Computed properties of Ni4Cu2Ag2In3Sn (Imm2)

This crystal was modelled from Ni2AuAgIn2 (Amm2; itself made from NiIn by substitution) by replacing Au by Cu, then replacing 25% of the In by Sn in an ordered pattern.

We optimised the atoms and lattice with plane-wave r2SCAN in VASP, keeping the symmetry. For comparison we relaxed it with PBEsol (VASP) and the machine-learned potential MACE-MPA-0.

Computing times, on virtual CPUs of a shared Intel Xeon server
Method | k-points | One run
r2SCAN (VASP) | 7×7×7 | 3.6 min on 16 CPUs
PBEsol (VASP) | 7×7×7 | 2.7 min on 6 CPUs
MACE-MPA-0 | n/a | under 1 s on 1 CPU
One run is the wall time to compute the 12-atom cell from scratch, at fixed geometry with those k-points, plus any analysis of its bands, orbitals and charges, which differs between methods.

The properties listed below are for a state with no moment on Ni. The density of states is a broadened average over interpolated bands, and can be 20% or more from the value at the Fermi level itself.

data_Ni4Cu2Ag2In3Sn
_symmetry_space_group_name_H-M 'Imm2'
_symmetry_Int_Tables_number 44
_cell_length_a 5.456
_cell_length_b 8.44
_cell_length_c 9.024
_cell_angle_alpha 90
_cell_angle_beta 90
_cell_angle_gamma 90
loop_
_atom_site_label
_atom_site_fract_x
_atom_site_fract_y
_atom_site_fract_z
Ni1 0.2535 0.2477 0.2482
Ag1 0 0.238 0.5067
Sn1 0 0 0.2728
In1 0 0.5 0.2837
In2 0 0.2484 0.9916
Cu1 0 0 0.7347
Cu2 0.5 0 0.2195

At 0 K, MACE-MPA-0 finds no imaginary vibration at the zone centre. Its r2SCAN energy of mixing from Ni2CuAgIn2 and Ni2CuAgSn2 in the Amm2 structure is −12 meV/atom.

Formation energy (eV/atom): r2SCAN gives −0.004, PBEsol gives −0.018, MACE-MPA-0 gives −0.009
Volume per atom (Å³): r2SCAN gives 17.31, PBEsol gives 16.96, MACE-MPA-0 gives 17.89
Bulk modulus (GPa): MACE-MPA-0 gives 82
Density of states within 0.4 eV of E_F (states/eV per atom): r2SCAN gives 0.44, PBEsol gives 0.46

It has no band gap in r2SCAN.